Relaxed structures: In3NPAs

In In3NPAs, a fraction x of the As atoms was replaced by Sb. Every composition used one cell of 12 atoms with 2 of these sites, and the atoms and the lattice relaxed.

In3NPAs (Cm), relaxed in PBEsol:
{"group": "Cm", "cell": {"a": 13.293, "b": 3.975, "c": 5.599, "beta": 114.9}, "sites": [["As", "2a", 0.1689, 0.5, 0.6631], ["In", "2a", 0.1852, 0, 0.9737], ["In", "2a", 0.3373, 0.5, 0.5355], ["In", "2a", 0.4774, 0, 0.2471], ["N", "2a", 0.3345, 0, 0.3383], ["P", "2a", 0.4966, 0.5, 0.9924]]}

In6N2P2SbAs (P1), relaxed in PBEsol:
12
Lattice="-2.4154 -4.0163 5.1328 2.4148 -4.0145 -5.1317 6.7301 2.0083 0.0415" pbc="T T T"
P 2.45 -4.026 -5.091
Sb 6.079 -4.012 -3.342
In 3.38 -4.025 -2.728
N 3.001 -2.011 -1.745
In 0.879 -2.007 -1.281
In 0.983 -6.03 -1.134
In 4.224 -5.945 0.103
P 0.033 -4.009 0.05
In 4.184 -2.076 0.078
As 3.629 -4.008 1.745
In 1.054 -4.009 2.402
N 0.644 -2.008 3.418

In3NPSb (P1), relaxed in r2SCAN:
12
Lattice="-2.4531 -4.079 5.2255 2.4534 -4.0789 -5.2254 6.8349 2.0392 0.0418" pbc="T T T"
P 2.501 -4.08 -5.17
Sb 6.159 -4.078 -3.426
In 3.424 -4.079 -2.77
N 3.06 -2.04 -1.762
In 0.969 -6.119 -1.177
In 0.969 -2.04 -1.177
In 4.304 -6.118 0.02
In 4.304 -2.039 0.02
P 0.048 -4.08 0.055
Sb 3.706 -4.078 1.799
In 0.971 -4.079 2.455
N 0.606 -2.04 3.463

In3NPSb (P1), relaxed in PBEsol:
12
Lattice="-2.4624 -4.0281 5.2392 2.4622 -4.0273 -5.2387 6.8105 2.0141 0.0185" pbc="T T T"
P 2.51 -4.028 -5.18
Sb 6.142 -4.026 -3.443
In 3.411 -4.027 -2.782
N 3.054 -2.014 -1.777
In 0.975 -6.042 -1.179
In 0.975 -2.014 -1.18
In 4.299 -6.041 -0.008
In 4.299 -2.013 -0.008
P 0.048 -4.028 0.059
Sb 3.68 -4.027 1.796
In 0.949 -4.028 2.457
N 0.592 -2.014 3.462
